Relaxed structures: ZrTaC2

Films of ZrTaC2 with (10-10) faces were cut to different thicknesses. Each has the bulk's composition, and bare surfaces. Indices refer to the conventional cell of the ordered crystal (R-3m). On the cubic axes of the simpler crystal in which Ta and Zr aren't told apart, (10-10) is of the type {211}. The in-plane lattice was held at the bulk's, and all atoms relaxed.

The (10-10) surface of ZrTaC2 (R-3m), 3.7 Å film, relaxed in PBEsol (Quantum ESPRESSO):
16
Lattice="3.2076 0 0 0 15.8037 0 0 0 15.7802" pbc="T T F"
C 0 5.866 6.684
Zr 1.604 12.722 6.679
Ta 1.604 4.549 6.942
C 1.604 10.236 6.89
C 0 14.198 6.909
Zr 1.604 7.925 7.099
C 1.604 2.311 7.275
Ta 1.604 0.099 7.619
Ta 0 10.437 8.162
C 0 8.225 8.505
Zr 0 2.611 8.681
Ta 0 5.987 8.839
C 0 0.299 8.89
C 1.604 12.142 8.871
C 1.604 4.67 9.096
Zr 0 13.617 9.101

The (10-10) surface of ZrTaC2 (R-3m), 4.6 Å film, relaxed in PBEsol (Quantum ESPRESSO):
20
Lattice="3.2076 0 0 0 15.8037 0 0 0 16.7069" pbc="T T F"
C 1.604 1.134 6.578
Ta 1.604 5.272 6.691
C 1.604 9.463 6.715
Zr 1.604 13.209 6.775
Zr 0 2.457 7.132
C 0 6.416 7.406
Ta 0 10.462 7.427
C 0 14.423 7.561
C 1.604 3.933 8.173
Ta 1.604 0 8.353
Zr 1.604 7.902 8.353
C 1.604 11.87 8.534
C 0 1.381 9.146
Ta 0 5.341 9.28
C 0 9.387 9.301
Zr 0 13.347 9.575
Zr 1.604 2.595 9.932
C 1.604 6.341 9.992
Ta 1.604 10.532 10.016
C 1.604 14.67 10.129

The (10-10) surface of ZrTaC2 (R-3m), 5.6 Å film, relaxed in PBEsol (Quantum ESPRESSO):
24
Lattice="3.2076 0 0 0 15.8037 0 0 0 17.6336" pbc="T T F"
C 1.604 9.593 6.6
C 1.604 1.198 6.749
Ta 1.604 5.188 6.691
Zr 1.604 13.219 6.831
C 0 6.381 7.195
Zr 0 2.472 7.363
Ta 0 10.52 7.467
C 0 14.413 7.611
Zr 1.604 7.957 8.026
Ta 1.604 0.012 8.344
C 1.604 3.992 8.312
C 1.604 11.862 8.525
C 0 9.21 9.109
C 0 1.276 9.321
Ta 0 5.256 9.289
Zr 0 13.114 9.607
C 1.604 6.659 10.022
Ta 1.604 10.552 10.166
Zr 1.604 2.796 10.271
C 1.604 14.691 10.439
Zr 0 7.853 10.803
Ta 0 0.08 10.942
C 0 4.07 10.884
C 0 11.479 11.034
